Relaxed structures: ScGaBi2O6

A uniaxial stress strained ScGaBi2O6 along [11-20]. Positive strain is tensile. The atoms and the rest of the lattice relaxed, so that the only stress is the imposed one.

ScGaBi2O6 (R3), -0.8% uniaxial strain along [11-20], relaxed in PBE (VASP):
10
Lattice="-2.8223 -1.6657 4.7863 2.8183 -1.6655 4.7839 -0.0019 3.2826 4.7684" pbc="T T T"
Bi -0.009 -0.01 1.954
O -0.425 1.513 3.644
O -1.081 -1.134 3.65
O 1.52 -0.395 3.669
Ga 0.002 -0.028 5.071
O 0.411 -1.726 6.004
O -1.672 0.479 5.979
O 1.242 1.199 5.994
Bi -0.003 -0.042 9.123
Sc -0.009 -0.05 12.267

ScGaBi2O6 (R3), +0.8% uniaxial strain along [11-20], relaxed in PBE (VASP):
10
Lattice="-2.863 -1.6195 4.763 2.8686 -1.6193 4.7664 0.0029 3.2832 4.78" pbc="T T T"
Bi 0.011 0.01 1.954
O -1.108 -1.121 3.649
O 1.527 -0.376 3.631
O -0.43 1.51 3.654
Ga -0.001 0.026 5.064
O 0.421 -1.676 5.967
O -1.687 0.499 5.991
O 1.286 1.22 5.977
Bi 0.003 0.04 9.105
Sc 0.012 0.045 12.245

ScGaBi2O6 (R3), +1.6% uniaxial strain along [11-20], relaxed in PBE (VASP):
10
Lattice="-2.8826 -1.598 4.7536 2.8945 -1.5976 4.7608 0.0062 3.2847 4.7878" pbc="T T T"
Bi 0.023 0.021 1.956
O -1.121 -1.115 3.649
O 1.533 -0.368 3.615
O -0.431 1.509 3.659
Ga -0.002 0.052 5.065
O 0.425 -1.652 5.952
O -1.694 0.509 6
O 1.309 1.23 5.971
Bi 0.005 0.08 9.102
Sc 0.026 0.09 12.24

ScGaBi2O6 (R3), +1.6% uniaxial strain along [11-20], other dimensions held, relaxed in PBE (VASP):
10
Lattice="-2.8885 -1.6414 4.7738 2.8885 -1.6414 4.7738 0 3.2829 4.7738" pbc="T T T"
Bi 0.008 -0.004 1.971
O -1.117 -1.13 3.645
O 1.532 -0.394 3.629
O -0.429 1.509 3.65
Ga -0.005 0.01 5.073
O 0.411 -1.7 5.975
O -1.704 0.492 5.986
O 1.299 1.204 5.972
Bi 0 0.008 9.126
Sc 0.005 0.005 12.259
